Relaxed structures: HgZnSe2

In HgZnSe2, one Zn atom in 8 (site 2 of 2) was replaced by Ga, Cd or In. All runs used one cell of 32 atoms, in which the atoms and the lattice relaxed.

HgZnSe2 (P3m1), relaxed in PBE (VASP):
{"group": "P3m1", "cell": {"a": 4.232, "c": 13.991}, "sites": [["Hg", "1a", 0, 0, 0.2561], ["Hg", "1b", "1/3", "2/3", 0.9869], ["Se", "1a", 0, 0, 0.0649], ["Se", "1b", "1/3", "2/3", 0.333], ["Se", "1b", "1/3", "2/3", 0.795], ["Se", "1c", "2/3", "1/3", 0.563], ["Zn", "1b", "1/3", "2/3", 0.51], ["Zn", "1c", "2/3", "1/3", 0.7411]]}

Ga substituting for Zn (site 2 of 2) in HgZnSe2 (P3m1), 1 in 8, relaxed in PBE (VASP):
{"group": "P3m1", "cell": {"a": 8.498, "c": 14.035}, "sites": [["Ga", "1a", 0, 0, 0.4898], ["Hg", "1a", 0, 0, 0.0131], ["Hg", "1b", "1/3", "2/3", 0.7494], ["Hg", "3d", 0.3387, 0.1693, 0.7441], ["Hg", "3d", 0.5016, 0.0031, 0.0118], ["Se", "1a", 0, 0, 0.2057], ["Se", "1a", 0, 0, 0.666], ["Se", "1b", "1/3", "2/3", 0.9382], ["Se", "1c", "2/3", "1/3", 0.4368], ["Se", "3d", 0.0032, 0.5016, 0.6672], ["Se", "3d", 0.168, 0.336, 0.4363], ["Se", "3d", 0.3317, 0.1659, 0.9349], ["Se", "3d", 0.5001, 0.0002, 0.2052], ["Zn", "1c", "2/3", "1/3", 0.2582], ["Zn", "3d", 0.167, 0.334, 0.2562], ["Zn", "3d", 0.502, 0.0039, 0.492]]}

Cd substituting for Zn (site 2 of 2) in HgZnSe2 (P3m1), 1 in 8, relaxed in PBE (VASP):
{"group": "P3m1", "cell": {"a": 8.511, "c": 14.035}, "sites": [["Cd", "1a", 0, 0, 0.4903], ["Hg", "1a", 0, 0, 0.0134], ["Hg", "1b", "1/3", "2/3", 0.7419], ["Hg", "3d", 0.0013, 0.5006, 0.0122], ["Hg", "3d", 0.3378, 0.1689, 0.7463], ["Se", "1a", 0, 0, 0.2058], ["Se", "1a", 0, 0, 0.6795], ["Se", "1b", "1/3", "2/3", 0.9339], ["Se", "1c", "2/3", "1/3", 0.4366], ["Se", "3d", 0.1744, 0.3487, 0.4338], ["Se", "3d", 0.3338, 0.1669, 0.9372], ["Se", "3d", 0.5004, 0.0008, 0.2036], ["Se", "3d", 0.5005, 0.001, 0.6671], ["Zn", "1c", "2/3", "1/3", 0.2582], ["Zn", "3d", 0.1679, 0.3359, 0.2565], ["Zn", "3d", 0.5002, 0.0003, 0.49]]}

In substituting for Zn (site 2 of 2) in HgZnSe2 (P3m1), 1 in 8, relaxed in PBE (VASP):
{"group": "P3m1", "cell": {"a": 8.539, "c": 14.085}, "sites": [["Hg", "1a", 0, 0, 0.0132], ["Hg", "1b", "1/3", "2/3", 0.7473], ["Hg", "3d", 0.3427, 0.1714, 0.7466], ["Hg", "3d", 0.5007, 0.0014, 0.0108], ["In", "1a", 0, 0, 0.4902], ["Se", "1a", 0, 0, 0.2068], ["Se", "1a", 0, 0, 0.6778], ["Se", "1b", "1/3", "2/3", 0.9367], ["Se", "1c", "2/3", "1/3", 0.4361], ["Se", "3d", 0.0018, 0.5009, 0.6673], ["Se", "3d", 0.1753, 0.3505, 0.4334], ["Se", "3d", 0.3323, 0.1662, 0.9367], ["Se", "3d", 0.5004, 0.0008, 0.2038], ["Zn", "1c", "2/3", "1/3", 0.2572], ["Zn", "3d", 0.1681, 0.3362, 0.2538], ["Zn", "3d", 0.5026, 0.0052, 0.4925]]}
